Relaxed structures: HfW2N

Superlattices of HfW2N and TiW2N were built with (100) interfaces. Each has n planes of Hf and then n of Ti, and n was varied. Indices refer to the conventional cell of the ordered crystal (P4/nmm). Each stands free: its atoms and lattice relaxed, so the two kinds of layer share one in-plane lattice. The two pure crystals are given unstrained, in the same structure.

HfW2N (P4/nmm), relaxed in r2SCAN:
{"group": "P4/nmm", "origin": 2, "cell": {"a": 3.185, "c": 10.959}, "sites": [["Hf", "2c", 0.25, 0.25, 0.8848], ["N", "2c", 0.25, 0.25, 0.0921], ["W", "2c", 0.25, 0.25, 0.2933], ["W", "2c", 0.25, 0.25, 0.5764]]}

HfW2N (P4/nmm), relaxed in HSEsol:
{"group": "P4/nmm", "origin": 2, "cell": {"a": 3.159, "c": 10.879}, "sites": [["Hf", "2c", 0.25, 0.25, 0.8857], ["N", "2c", 0.25, 0.25, 0.0923], ["W", "2c", 0.25, 0.25, 0.2929], ["W", "2c", 0.25, 0.25, 0.5765]]}

HfTiW4N2 (P4mm), 1 + 1 superlattice, relaxed in PBEsol:
{"group": "P4mm", "cell": {"a": 3.13, "c": 10.809}, "sites": [["Hf", "1b", 0.5, 0.5, 0.8953], ["N", "1a", 0, 0, 0.9111], ["N", "1b", 0.5, 0.5, 0.0952], ["Ti", "1a", 0, 0, 0.1081], ["W", "1a", 0, 0, 0.4212], ["W", "1a", 0, 0, 0.7101], ["W", "1b", 0.5, 0.5, 0.2845], ["W", "1b", 0.5, 0.5, 0.5745]]}

HfTiW4N2 (P4mm), 1 + 1 superlattice, relaxed in HSE06:
{"group": "P4mm", "cell": {"a": 3.139, "c": 10.832}, "sites": [["Hf", "1b", 0.5, 0.5, 0.8918], ["N", "1a", 0, 0, 0.9124], ["N", "1b", 0.5, 0.5, 0.0945], ["Ti", "1a", 0, 0, 0.1131], ["W", "1a", 0, 0, 0.4201], ["W", "1a", 0, 0, 0.7081], ["W", "1b", 0.5, 0.5, 0.2853], ["W", "1b", 0.5, 0.5, 0.5748]]}

HfTiW4N2 (P4mm), 1 + 1 superlattice, relaxed in HSEsol:
{"group": "P4mm", "cell": {"a": 3.119, "c": 10.771}, "sites": [["Hf", "1b", 0.5, 0.5, 0.8921], ["N", "1a", 0, 0, 0.9124], ["N", "1b", 0.5, 0.5, 0.0943], ["Ti", "1a", 0, 0, 0.1124], ["W", "1a", 0, 0, 0.4203], ["W", "1a", 0, 0, 0.7085], ["W", "1b", 0.5, 0.5, 0.2852], ["W", "1b", 0.5, 0.5, 0.5748]]}

HfTiW4N2 (P21/m), 2 + 2 superlattice, relaxed in PBEsol:
{"group": "P2_1/m", "cell": {"a": 6.243, "b": 3.123, "c": 10.832, "beta": 90.07}, "sites": [["Hf", "2e", 0.1287, 0.75, 0.8922], ["N", "2e", 0.1331, 0.75, 0.0929], ["N", "2e", 0.3851, 0.25, 0.9091], ["Ti", "2e", 0.3777, 0.25, 0.1069], ["W", "2e", 0.1248, 0.75, 0.5773], ["W", "2e", 0.1291, 0.75, 0.2873], ["W", "2e", 0.3744, 0.25, 0.4243], ["W", "2e", 0.3801, 0.25, 0.7128]]}

HfTiW4N2 (P21/m), 2 + 2 superlattice, relaxed in HSE06:
{"group": "P2_1/m", "cell": {"a": 6.259, "b": 3.132, "c": 10.863, "beta": 90.12}, "sites": [["Hf", "2e", 0.1299, 0.75, 0.8908], ["N", "2e", 0.1328, 0.75, 0.0924], ["N", "2e", 0.3862, 0.25, 0.9095], ["Ti", "2e", 0.378, 0.25, 0.1125], ["W", "2e", 0.1249, 0.75, 0.5778], ["W", "2e", 0.1288, 0.75, 0.2881], ["W", "2e", 0.3741, 0.25, 0.4235], ["W", "2e", 0.3801, 0.25, 0.7115]]}

HfTiW4N2 (P21/m), 2 + 2 superlattice, relaxed in HSEsol:
{"group": "P2_1/m", "cell": {"a": 6.218, "b": 3.111, "c": 10.803, "beta": 90.1}, "sites": [["Hf", "2e", 0.1294, 0.75, 0.891], ["N", "2e", 0.1333, 0.75, 0.0923], ["N", "2e", 0.3865, 0.25, 0.9098], ["Ti", "2e", 0.3776, 0.25, 0.1113], ["W", "2e", 0.1249, 0.75, 0.5777], ["W", "2e", 0.1288, 0.75, 0.2879], ["W", "2e", 0.3742, 0.25, 0.4237], ["W", "2e", 0.3801, 0.25, 0.712]]}

TiW2N (P4/nmm), relaxed in r2SCAN:
{"group": "P4/nmm", "origin": 2, "cell": {"a": 3.104, "c": 10.751}, "sites": [["N", "2c", 0.25, 0.25, 0.0905], ["Ti", "2c", 0.25, 0.25, 0.9006], ["W", "2c", 0.25, 0.25, 0.2819], ["W", "2c", 0.25, 0.25, 0.5777]]}

TiW2N (P4/nmm), relaxed in PBEsol:
{"group": "P4/nmm", "origin": 2, "cell": {"a": 3.079, "c": 10.756}, "sites": [["N", "2c", 0.25, 0.25, 0.0907], ["Ti", "2c", 0.25, 0.25, 0.9024], ["W", "2c", 0.25, 0.25, 0.2811], ["W", "2c", 0.25, 0.25, 0.577]]}

TiW2N (P4/nmm), relaxed in HSEsol:
{"group": "P4/nmm", "origin": 2, "cell": {"a": 3.08, "c": 10.646}, "sites": [["N", "2c", 0.25, 0.25, 0.0906], ["Ti", "2c", 0.25, 0.25, 0.9036], ["W", "2c", 0.25, 0.25, 0.2818], ["W", "2c", 0.25, 0.25, 0.5785]]}
